Relaxed structures: HfTi3Si2Ge2

In HfTi3Si2Ge2, every Ti atom was replaced by Zr, Nb or Ta. Each began in the structure of HfTi3Si2Ge2, and the atoms and the lattice relaxed within its symmetry.

HfTi3Si2Ge2 (Pm), relaxed in rev-vdW-DF2 (CP2K):
{"group": "Pm", "cell": {"a": 5.126, "b": 3.735, "c": 6.75, "beta": 90.63}, "sites": [["Ge", "1a", 0.3715, 0, 0.1971], ["Ge", "1b", 0.0308, 0.5, 0.2889], ["Hf", "1a", 0.0712, 0, 0.581], ["Si", "1a", 0.5571, 0, 0.711], ["Si", "1b", 0.8374, 0.5, 0.8023], ["Ti", "1a", 0.8382, 0, 0.0608], ["Ti", "1b", 0.3249, 0.5, 0.918], ["Ti", "1b", 0.5628, 0.5, 0.4409]]}

HfZr3Si2Ge2 (Pm), relaxed in r2SCAN (VASP):
{"group": "Pm", "cell": {"a": 5.333, "b": 3.837, "c": 7.047, "beta": 90.11}, "sites": [["Ge", "1a", 0.3529, 0, 0.202], ["Ge", "1b", 0.0446, 0.5, 0.3008], ["Hf", "1a", 0.0752, 0, 0.5821], ["Si", "1a", 0.5638, 0, 0.7074], ["Si", "1b", 0.8357, 0.5, 0.79], ["Zr", "1a", 0.8311, 0, 0.0648], ["Zr", "1b", 0.3235, 0.5, 0.9178], ["Zr", "1b", 0.5672, 0.5, 0.4352]]}

HfZr3Si2Ge2 (Pm), relaxed in PBEsol (GPAW):
{"group": "Pm", "cell": {"a": 5.301, "b": 3.82, "c": 6.981, "beta": 90.13}, "sites": [["Ge", "1a", 0.3537, 0, 0.2019], ["Ge", "1b", 0.0445, 0.5, 0.2994], ["Hf", "1a", 0.0744, 0, 0.5813], ["Si", "1a", 0.5618, 0, 0.7076], ["Si", "1b", 0.8371, 0.5, 0.791], ["Zr", "1a", 0.8313, 0, 0.0657], ["Zr", "1b", 0.3242, 0.5, 0.9189], ["Zr", "1b", 0.5671, 0.5, 0.4342]]}

HfZr3Si2Ge2 (Pm), relaxed in rev-vdW-DF2 (CP2K):
{"group": "Pm", "cell": {"a": 5.357, "b": 3.858, "c": 7.078, "beta": 90.25}, "sites": [["Ge", "1a", 0.3569, 0, 0.2001], ["Ge", "1b", 0.0409, 0.5, 0.3021], ["Hf", "1a", 0.0744, 0, 0.583], ["Si", "1a", 0.561, 0, 0.7065], ["Si", "1b", 0.8382, 0.5, 0.7913], ["Zr", "1a", 0.8327, 0, 0.0639], ["Zr", "1b", 0.3243, 0.5, 0.9172], ["Zr", "1b", 0.5655, 0.5, 0.4359]]}

HfNb3Si2Ge2 (Pm), relaxed in PBEsol (GPAW):
{"group": "Pm", "cell": {"a": 5.1, "b": 3.75, "c": 6.763, "beta": 90.51}, "sites": [["Ge", "1a", 0.3647, 0, 0.1976], ["Ge", "1b", 0.0364, 0.5, 0.2941], ["Hf", "1a", 0.0747, 0, 0.5828], ["Nb", "1a", 0.8377, 0, 0.0557], ["Nb", "1b", 0.3204, 0.5, 0.9113], ["Nb", "1b", 0.5652, 0.5, 0.4495], ["Si", "1a", 0.562, 0, 0.7132], ["Si", "1b", 0.8331, 0.5, 0.7959]]}

HfNb3Si2Ge2 (Pm), relaxed in rev-vdW-DF2 (CP2K):
{"group": "Pm", "cell": {"a": 5.147, "b": 3.765, "c": 6.912, "beta": 90.81}, "sites": [["Ge", "1a", 0.3686, 0, 0.1966], ["Ge", "1b", 0.0305, 0.5, 0.2967], ["Hf", "1a", 0.0756, 0, 0.5849], ["Nb", "1a", 0.8401, 0, 0.0518], ["Nb", "1b", 0.3201, 0.5, 0.9081], ["Nb", "1b", 0.5631, 0.5, 0.4539], ["Si", "1a", 0.5619, 0, 0.7128], ["Si", "1b", 0.8341, 0.5, 0.795]]}

HfTa3Si2Ge2 (Pm), relaxed in r2SCAN (VASP):
{"group": "Pm", "cell": {"a": 5.067, "b": 3.788, "c": 6.78, "beta": 90.66}, "sites": [["Ge", "1a", 0.3662, 0, 0.1971], ["Ge", "1b", 0.034, 0.5, 0.2961], ["Hf", "1a", 0.0742, 0, 0.5847], ["Si", "1a", 0.564, 0, 0.7139], ["Si", "1b", 0.8313, 0.5, 0.7941], ["Ta", "1a", 0.8414, 0, 0.0514], ["Ta", "1b", 0.3207, 0.5, 0.9091], ["Ta", "1b", 0.5622, 0.5, 0.4535]]}

HfTa3Si2Ge2 (Pm), relaxed in PBEsol (GPAW):
{"group": "Pm", "cell": {"a": 5.064, "b": 3.814, "c": 6.679, "beta": 90.48}, "sites": [["Ge", "1a", 0.3649, 0, 0.1974], ["Ge", "1b", 0.0361, 0.5, 0.2953], ["Hf", "1a", 0.073, 0, 0.5836], ["Si", "1a", 0.5628, 0, 0.7133], ["Si", "1b", 0.8325, 0.5, 0.7951], ["Ta", "1a", 0.8412, 0, 0.0547], ["Ta", "1b", 0.3221, 0.5, 0.9109], ["Ta", "1b", 0.5614, 0.5, 0.4497]]}

HfTa3Si2Ge2 (Pm), relaxed in rev-vdW-DF2 (CP2K):
{"group": "Pm", "cell": {"a": 5.097, "b": 3.81, "c": 6.816, "beta": 91.02}, "sites": [["Ge", "1a", 0.3723, 0, 0.1956], ["Ge", "1b", 0.0267, 0.5, 0.2977], ["Hf", "1a", 0.0728, 0, 0.5857], ["Si", "1a", 0.5619, 0, 0.7136], ["Si", "1b", 0.8342, 0.5, 0.7945], ["Ta", "1a", 0.8459, 0, 0.0497], ["Ta", "1b", 0.3229, 0.5, 0.9077], ["Ta", "1b", 0.5572, 0.5, 0.4554]]}

HfZr3Si2Ge2 (Pm), held on the lattice of HfTi3Si2Ge2, relaxed in r2SCAN (VASP):
{"group": "Pm", "cell": {"a": 5.106, "b": 3.717, "c": 6.715, "beta": 90.55}, "sites": [["Ge", "1a", 0.3497, 0, 0.2036], ["Ge", "1b", 0.0478, 0.5, 0.2988], ["Hf", "1a", 0.0742, 0, 0.5809], ["Si", "1a", 0.5638, 0, 0.7077], ["Si", "1b", 0.8356, 0.5, 0.79], ["Zr", "1a", 0.8296, 0, 0.0671], ["Zr", "1b", 0.3246, 0.5, 0.9191], ["Zr", "1b", 0.5687, 0.5, 0.4329]]}

HfZr3Si2Ge2 (Pm), held on the lattice of HfTi3Si2Ge2, relaxed in PBEsol (GPAW):
{"group": "Pm", "cell": {"a": 5.084, "b": 3.708, "c": 6.66, "beta": 90.58}, "sites": [["Ge", "1a", 0.3514, 0, 0.203], ["Ge", "1b", 0.0468, 0.5, 0.298], ["Hf", "1a", 0.0733, 0, 0.5805], ["Si", "1a", 0.562, 0, 0.7077], ["Si", "1b", 0.8367, 0.5, 0.7911], ["Zr", "1a", 0.8303, 0, 0.0678], ["Zr", "1b", 0.3252, 0.5, 0.9197], ["Zr", "1b", 0.5682, 0.5, 0.4322]]}

HfZr3Si2Ge2 (Pm), held on the lattice of HfTi3Si2Ge2, relaxed in rev-vdW-DF2 (CP2K):
{"group": "Pm", "cell": {"a": 5.126, "b": 3.735, "c": 6.75, "beta": 90.64}, "sites": [["Ge", "1a", 0.3531, 0, 0.2022], ["Ge", "1b", 0.0448, 0.5, 0.2999], ["Hf", "1a", 0.0736, 0, 0.5815], ["Si", "1a", 0.5619, 0, 0.7071], ["Si", "1b", 0.8374, 0.5, 0.7908], ["Zr", "1a", 0.8308, 0, 0.0662], ["Zr", "1b", 0.325, 0.5, 0.9186], ["Zr", "1b", 0.5675, 0.5, 0.4337]]}
